Relaxed structures: Ag12InAl3

One point defect at a time was put into Ag12InAl3: Ag vacancy (site 1 of 5); Ag vacancy (site 2 of 5). The perfect cell has 32 atoms. Its lattice was held, and the atoms relaxed.

Ag12InAl3 (P4/mmm), relaxed in r2SCAN:
{"group": "P4/mmm", "cell": {"a": 4.067, "c": 16.535}, "sites": [["Ag", "1a", 0, 0, 0], ["Ag", "1b", 0, 0, 0.5], ["Ag", "2g", 0, 0, 0.255], ["Ag", "4i", 0, 0.5, 0.1327], ["Ag", "4i", 0, 0.5, 0.3775], ["Al", "1d", 0.5, 0.5, 0.5], ["Al", "2h", 0.5, 0.5, 0.2545], ["In", "1c", 0.5, 0.5, 0]]}

Ag12InAl3 (P4/mmm), relaxed in PBEsol:
{"group": "P4/mmm", "cell": {"a": 4.033, "c": 16.355}, "sites": [["Ag", "1a", 0, 0, 0], ["Ag", "1b", 0, 0, 0.5], ["Ag", "2g", 0, 0, 0.2547], ["Ag", "4i", 0, 0.5, 0.1322], ["Ag", "4i", 0, 0.5, 0.3773], ["Al", "1d", 0.5, 0.5, 0.5], ["Al", "2h", 0.5, 0.5, 0.254], ["In", "1c", 0.5, 0.5, 0]]}

A neutral Ag vacancy (site 1 of 5) in Ag12InAl3 (P4/mmm), 32-atom cell, relaxed in r2SCAN:
{"group": "I4/mmm", "cell": {"a": 5.752, "c": 33.071}, "sites": [["Ag", "2b", 0, 0, 0.5], ["Ag", "4e", 0, 0, 0.1265], ["Ag", "4e", 0, 0, 0.2505], ["Ag", "4e", 0, 0, 0.3723], ["Ag", "16m", 0.249, 0.249, 0.1886], ["Ag", "16m", 0.2495, 0.2495, 0.0656], ["Al", "4d", 0, 0.5, 0.25], ["Al", "8g", 0, 0.5, 0.1269], ["In", "4c", 0, 0.5, 0]]}

A neutral Ag vacancy (site 1 of 5) in Ag12InAl3 (P4/mmm), 32-atom cell, relaxed in PBEsol:
{"group": "I4/mmm", "cell": {"a": 5.704, "c": 32.71}, "sites": [["Ag", "2b", 0, 0, 0.5], ["Ag", "4e", 0, 0, 0.1264], ["Ag", "4e", 0, 0, 0.2506], ["Ag", "4e", 0, 0, 0.3723], ["Ag", "16m", 0.2489, 0.2489, 0.1885], ["Ag", "16m", 0.2497, 0.2497, 0.0654], ["Al", "4d", 0, 0.5, 0.25], ["Al", "8g", 0, 0.5, 0.1267], ["In", "4c", 0, 0.5, 0]]}

A neutral Ag vacancy (site 2 of 5) in Ag12InAl3 (P4/mmm), 32-atom cell, relaxed in r2SCAN:
{"group": "I4/mmm", "cell": {"a": 5.752, "c": 33.071}, "sites": [["Ag", "2b", 0, 0, 0.5], ["Ag", "4e", 0, 0, 0.1208], ["Ag", "4e", 0, 0, 0.2507], ["Ag", "4e", 0, 0, 0.3785], ["Ag", "16m", 0.2467, 0.2467, 0.059], ["Ag", "16m", 0.2493, 0.2493, 0.1829], ["Al", "4c", 0, 0.5, 0], ["Al", "8g", 0, 0.5, 0.1214], ["In", "4d", 0, 0.5, 0.25]]}

A neutral Ag vacancy (site 2 of 5) in Ag12InAl3 (P4/mmm), 32-atom cell, relaxed in PBEsol:
{"group": "I4/mmm", "cell": {"a": 5.704, "c": 32.71}, "sites": [["Ag", "2b", 0, 0, 0.5], ["Ag", "4e", 0, 0, 0.121], ["Ag", "4e", 0, 0, 0.2508], ["Ag", "4e", 0, 0, 0.3783], ["Ag", "16m", 0.247, 0.247, 0.0592], ["Ag", "16m", 0.2492, 0.2492, 0.1832], ["Al", "4c", 0, 0.5, 0], ["Al", "8g", 0, 0.5, 0.1218], ["In", "4d", 0, 0.5, 0.25]]}
